Relaxed structures: NiPt

Biaxial strain was applied to NiPt in the (10-10) plane. Positive strain is tensile. Indices refer to the conventional cell of the ordered crystal (R-3m). On the cubic axes of the simpler crystal in which Ni and Pt aren't told apart, (10-10) is of the type {211}. The atoms and the rest of the lattice relaxed, so that the only stress is the imposed one.

NiPt (R-3m), spin-polarized, relaxed in HSE06:
{"group": "R-3m", "cell": {"a": 2.696, "c": 12.949}, "sites": [["Ni", "3a", 0, 0, 0], ["Pt", "3b", 0, 0, 0.5]]}

NiPt (R-3m), +0.75% biaxial strain in the (10-10) plane, spin-polarized, relaxed in r2SCAN:
{"group": "C2/m", "cell": {"a": 4.648, "b": 2.72, "c": 4.536, "beta": 109.71}, "sites": [["Ni", "2a", 0, 0, 0], ["Pt", "2d", 0, 0.5, 0.5]]}

NiPt (R-3m), +0.75% biaxial strain in the (10-10) plane, spin-polarized, relaxed in PBEsol:
{"group": "C2/m", "cell": {"a": 4.608, "b": 2.697, "c": 4.487, "beta": 109.77}, "sites": [["Ni", "2a", 0, 0, 0], ["Pt", "2d", 0, 0.5, 0.5]]}

NiPt (R-3m), +1.5% biaxial strain in the (10-10) plane, spin-polarized, relaxed in r2SCAN:
{"group": "C2/m", "cell": {"a": 4.622, "b": 2.74, "c": 4.556, "beta": 109.24}, "sites": [["Ni", "2a", 0, 0, 0], ["Pt", "2d", 0, 0.5, 0.5]]}

NiPt (R-3m), +1.5% biaxial strain in the (10-10) plane, spin-polarized, relaxed in PBEsol:
{"group": "C2/m", "cell": {"a": 4.581, "b": 2.717, "c": 4.507, "beta": 109.31}, "sites": [["Ni", "2a", 0, 0, 0], ["Pt", "2d", 0, 0.5, 0.5]]}

NiPt (R-3m), +2.25% biaxial strain in the (10-10) plane, spin-polarized, relaxed in r2SCAN:
{"group": "C2/m", "cell": {"a": 4.597, "b": 2.76, "c": 4.577, "beta": 108.78}, "sites": [["Ni", "2a", 0, 0, 0], ["Pt", "2d", 0, 0.5, 0.5]]}

NiPt (R-3m), +2.25% biaxial strain in the (10-10) plane, spin-polarized, relaxed in PBEsol:
{"group": "C2/m", "cell": {"a": 4.554, "b": 2.738, "c": 4.528, "beta": 108.86}, "sites": [["Ni", "2a", 0, 0, 0], ["Pt", "2d", 0, 0.5, 0.5]]}

NiPt (R-3m), +2.25% biaxial strain in the (10-10) plane, spin-polarized, relaxed in HSE06:
{"group": "C2/m", "cell": {"a": 4.607, "b": 2.757, "c": 4.656, "beta": 108.59}, "sites": [["Ni", "2a", 0, 0, 0], ["Pt", "2d", 0, 0.5, 0.5]]}

NiPt (R-3m), +2.25% biaxial strain in the (10-10) plane, other dimensions held, spin-polarized, relaxed in r2SCAN:
{"group": "C2/m", "cell": {"a": 4.676, "b": 2.76, "c": 4.606, "beta": 109.78}, "sites": [["Ni", "2a", 0, 0, 0], ["Pt", "2d", 0, 0.5, 0.5]]}

NiPt (R-3m), +2.25% biaxial strain in the (10-10) plane, other dimensions held, spin-polarized, relaxed in PBEsol:
{"group": "C2/m", "cell": {"a": 4.637, "b": 2.738, "c": 4.555, "beta": 109.84}, "sites": [["Ni", "2a", 0, 0, 0], ["Pt", "2d", 0, 0.5, 0.5]]}
